Relaxed structures: LaSi2

In LaSi2, one Si atom in 20 was replaced by Ga or In. All runs used one cell of 30 atoms, in which the atoms and the lattice relaxed.

Ga substituting for Si in LaSi2 (I41/amd), 1 in 20, relaxed in r2SCAN:
30
Lattice="-8.7538 -4.3733 0 4.378 -8.749 0 6.5659 -2.1878 6.8697" pbc="T T T"
La -2.188 -6.561 0.002
La 2.188 -6.588 0.028
La -6.564 -6.534 0.028
Si -0.003 -8.756 1.159
Si -4.379 -8.745 1.183
Si 4.378 -8.749 1.167
Si -4.372 -4.367 1.159
Si 0.003 -4.377 1.183
Si 0.001 -10.936 2.223
Si -0.004 -6.574 2.267
Si 4.385 -6.562 2.267
Si -4.372 -6.548 2.267
Si -0.007 -2.187 2.267
La 6.553 -8.766 3.423
La -2.2 -8.734 3.427
La 2.203 -8.732 3.423
La -2.175 -4.388 3.427
La 2.189 -4.374 3.436
Ga 0.001 -10.936 4.6
Si 4.356 -10.933 4.606
Si 0 -6.567 4.609
Si 4.4 -6.564 4.606
Si 4.378 -2.182 4.609
Si 2.186 -10.933 5.721
Si 6.558 -10.933 5.689
Si -2.188 -6.561 5.695
Si 2.198 -6.565 5.689
Si 6.57 -6.564 5.721
La 4.377 -13.123 6.863
La 4.379 -4.375 6.863

Ga substituting for Si in LaSi2 (I41/amd), 1 in 20, relaxed in PBEsol:
30
Lattice="-8.5372 -4.2743 0 4.2662 -8.5438 0 6.4017 -2.1347 6.9361" pbc="T T T"
La -6.402 -6.382 0.025
La -2.135 -6.409 0.001
La 2.131 -6.436 0.025
Si -4.277 -8.546 1.185
Si -0.005 -8.544 1.173
Si 4.266 -8.544 1.173
Si -4.266 -4.274 1.173
Si 0.006 -4.272 1.185
Si -0.002 -10.681 2.256
Si -4.267 -6.402 2.293
Si -0.004 -6.416 2.293
Si 4.273 -6.41 2.291
Si -0.006 -2.134 2.291
La 6.38 -8.565 3.459
La -2.155 -8.525 3.457
La 2.152 -8.523 3.459
La -2.116 -4.293 3.457
La 2.133 -4.272 3.47
Ga -0.002 -10.681 4.637
Si 4.253 -10.681 4.64
Si 0 -6.417 4.646
Si 4.279 -6.406 4.64
Si 4.266 -2.127 4.646
Si 2.14 -10.681 5.781
Si 6.392 -10.679 5.758
Si -2.136 -6.409 5.755
Si 2.14 -6.409 5.758
Si 6.393 -6.406 5.781
La 4.263 -12.819 6.932
La 4.269 -4.269 6.932

In substituting for Si in LaSi2 (I41/amd), 1 in 20, relaxed in r2SCAN:
30
Lattice="-8.7936 -4.3764 0 4.3957 -8.7506 0 6.5947 -2.1871 6.9339" pbc="T T T"
La -2.199 -6.563 0.01
La 2.198 -6.621 0.072
La -6.596 -6.506 0.072
Si 4.396 -8.751 1.165
Si -4.411 -8.747 1.215
Si -0.015 -8.736 1.152
Si -4.383 -4.391 1.152
Si 0.013 -4.38 1.215
Si -0.001 -10.939 2.122
Si -0.009 -6.579 2.305
Si 4.419 -6.564 2.289
Si -4.389 -6.548 2.305
Si -0.024 -2.186 2.289
La 6.553 -8.786 3.44
La 2.238 -8.715 3.44
La -2.24 -8.715 3.453
La -2.157 -4.412 3.453
La 2.198 -4.375 3.472
In -0.001 -10.939 4.64
Si 4.408 -10.933 4.636
Si 4.384 -6.568 4.636
Si -0.002 -6.584 4.658
Si 4.398 -2.167 4.658
Si 6.593 -10.93 5.738
Si -2.199 -6.563 5.745
Si 2.198 -6.571 5.738
Si 2.303 -10.932 5.823
Si 6.488 -6.569 5.823
La 4.391 -13.132 6.912
La 4.401 -4.369 6.912

In substituting for Si in LaSi2 (I41/amd), 1 in 20, relaxed in PBEsol:
30
Lattice="-8.5596 -4.2645 0 4.2789 -8.5272 0 6.4192 -2.1313 7.0244" pbc="T T T"
La -2.14 -6.396 0.013
La 2.138 -6.447 0.068
La -6.419 -6.344 0.068
Si -4.302 -8.529 1.219
Si -0.013 -8.5 1.172
Si 4.279 -8.527 1.171
Si -4.268 -4.291 1.172
Si 0.021 -4.263 1.219
Si -0.001 -10.659 2.172
Si -4.278 -6.388 2.342
Si -0.003 -6.404 2.342
Si 4.301 -6.403 2.318
Si -0.022 -2.124 2.318
La 6.369 -8.567 3.485
La -2.189 -8.486 3.489
La 2.188 -8.487 3.485
La -2.091 -4.306 3.489
La 2.139 -4.264 3.52
In -0.001 -10.659 4.691
Si 4.295 -10.661 4.68
Si 0.003 -6.423 4.711
Si 4.263 -6.394 4.68
Si 4.276 -2.104 4.711
Si 6.416 -10.655 5.834
Si -2.14 -6.396 5.822
Si 2.142 -6.4 5.834
Si 2.251 -10.655 5.907
Si 6.307 -6.399 5.907
La 4.274 -12.801 7.007
La 4.284 -4.253 7.007
